Computed properties of ZnGa2Se3S (Cm)

This crystal was modelled from ZnGa2Se4 (I-42m) by replacing 25% of the Se by S in an ordered pattern.

How was it computed?
Our DFT code relaxed the cell in HSE06, with our DFT code's soft PAW datasets, plane waves to 420 eV, Gaussian smearing of 0.02 eV, and energies, forces and stresses corrected to twice the k-points along each axis by r2SCAN's change. A copy was also relaxed with r2SCAN (our DFT code) and the hybrid HISS+SOC (our DFT code).

Computing times, on virtual CPUs of a shared AMD EPYC server
Method | k-points | One run
HSE06 (our DFT code) | 4×4×4 | 85 s on 2 CPUs
r2SCAN (our DFT code) | 6×6×6 | 1.8 min on 1 CPU
SCAN+rVV10 (VASP) | 6×6×6 | not given
r2SCAN+D4 (our DFT code) | 6×6×6 | 52 s on 1 CPU
HISS+SOC (our DFT code) | 3×3×3 | 5.3 min on 2 CPUs
One run is the wall time to compute the 7-atom cell from scratch, at fixed geometry with those k-points, plus any analysis of its bands, orbitals and charges, which differs between methods. Semilocal runs correct the energies, forces and stresses of HSE06 (our DFT code) and HISS+SOC (our DFT code) for a coarse k-mesh, and a single run's time leaves them out.

The formation energy's elemental references include the S8 molecule. HISS is a doubly range-separated hybrid on PBE, with exact exchange only at middle range.

What does the calculation predict?
Property | Method and value
Band gap (eV) | HSE06 gives 2.18, r2SCAN gives 1.69, HISS+SOC gives 2.62
Formation energy (eV/atom) | HSE06 gives −0.788, r2SCAN gives −0.794
Volume per atom (Å³) | HSE06 gives 23.51, r2SCAN gives 23.23, HISS+SOC gives 23.02
Bulk modulus (GPa) | HISS+SOC gives 50

In HSE06 the gap is direct.

What is known of its stability?
At 0 K, HSE06 finds no imaginary vibration at the zone centre. Its HSE06 energy of mixing from ZnGa2Se4 and ZnGa2S4 in the I-42m structure is +4 meV/atom.

Where are the atoms?
The crystal is monoclinic (Cm). Its primitive cell in JSON:
{"lattice_angstrom": [[-2.7444, 2.7444, 5.6504], [2.6938, -2.6938, 5.6008], [2.7151, 2.6644, -5.6256]], "species": ["Zn", "Ga", "Ga", "S", "Se", "Se", "Se"], "fractional": [[0.0043, 0.9902, 0.0], [0.248, 0.7482, 0.492], [0.756, 0.2562, 0.508], [0.1282, 0.617, 0.0], [0.3898, 0.3863, 0.5332], [0.617, 0.149, 0.0], [0.8566, 0.8531, 0.4668]]}